Relaxed structures: In3Ga2P4As

Films of In3Ga2P4As with (11-20) faces were cut to different thicknesses. Each has the bulk's composition, and bare surfaces. Indices refer to the conventional cell of the ordered crystal (R3m). The in-plane lattice was held at the bulk's, and all atoms relaxed.

The (11-20) surface of In3Ga2P4As (R3m), 4.1 Å film, relaxed in PBE (VASP):
20
Lattice="17.0508 -0.0015 0 -0.9943 7.0642 0 0 0 15.0588" pbc="T T F"
As 14.303 3.14 6.063
P 11.204 0.102 6.194
P 4.261 1.67 6.238
P 7.043 4.33 6.473
P 0.072 5.866 6.467
In 13.447 0.879 7.146
Ga 6.318 2.212 7.226
Ga 16.414 3.724 7.19
In 9.351 5.035 7.287
In 2.381 6.59 7.259
In 9.848 1.503 7.771
In 2.878 3.058 7.8
Ga 5.821 5.744 7.832
Ga 16.911 0.192 7.868
In 12.95 4.411 7.913
P 7.54 0.798 8.586
P 0.569 2.334 8.592
P 3.763 5.202 8.821
P 10.707 3.634 8.865
As 13.806 6.672 8.996

The (11-20) surface of In3Ga2P4As (R3m), 6.2 Å film, relaxed in PBE (VASP):
30
Lattice="17.0508 -0.0015 0 -0.9943 7.0642 0 0 0 17.1175" pbc="T T F"
As 14.222 3.295 6.096
P 10.94 0.364 6.208
P 4.128 1.829 6.242
P 6.865 4.488 6.438
P -0.048 5.968 6.43
In 13.389 0.866 6.706
In 9.321 5.051 6.821
In 2.407 6.533 6.814
Ga 6.315 2.246 6.976
Ga 16.488 3.708 6.951
P 7.498 0.854 8.559
In 10.103 1.204 8.559
P 0.596 2.317 8.559
In 3.191 2.686 8.559
P 10.7 3.721 8.559
In 13.293 4.032 8.559
P 3.742 5.197 8.559
Ga 6.133 5.45 8.559
As 13.79 6.636 8.559
Ga -0.763 6.914 8.559
Ga 6.315 2.246 10.142
Ga 16.488 3.708 10.167
In 9.321 5.051 10.297
In 2.407 6.533 10.303
In 13.389 0.866 10.412
P 6.865 4.488 10.679
P -0.048 5.968 10.687
P 10.94 0.364 10.91
P 4.128 1.829 10.875
As 14.222 3.295 11.022

The (11-20) surface of In3Ga2P4As (R3m), 8.2 Å film, relaxed in PBE (VASP):
40
Lattice="17.0508 -0.0015 0 -0.9943 7.0642 0 0 0 19.1763" pbc="T T F"
As 14.241 3.288 5.988
P 10.963 0.351 6.144
P 4.159 1.804 6.204
P 6.82 4.497 6.509
P -0.039 5.973 6.499
In 13.38 0.918 6.773
In 9.252 5.113 6.941
In 2.393 6.578 6.97
Ga 6.282 2.261 7.1
Ga 16.424 3.735 7.052
In 13.164 4.132 8.305
In 10.061 1.279 8.381
In 3.106 2.756 8.368
Ga 6.068 5.524 8.541
Ga -0.829 6.994 8.516
P 7.489 0.895 8.619
P 0.545 2.372 8.608
P 10.62 3.775 8.602
As 13.748 6.684 8.611
P 3.695 5.229 8.665
P 4.192 1.697 10.511
P 11.117 0.243 10.574
Ga 6.565 1.992 10.635
As 14.245 3.151 10.566
P 6.992 4.427 10.558
P 0.048 5.904 10.569
Ga -0.331 3.462 10.66
In 9.564 4.812 10.795
In 2.609 6.288 10.809
In 13.661 0.6 10.872
Ga 16.921 0.203 12.124
Ga 5.785 5.793 12.076
In 9.749 1.581 12.235
In 2.891 3.046 12.206
In 12.883 4.45 12.403
P 7.317 0.965 12.667
P 0.458 2.441 12.677
P 10.466 3.883 13.032
P 3.661 5.336 12.972
As 13.744 6.82 13.188
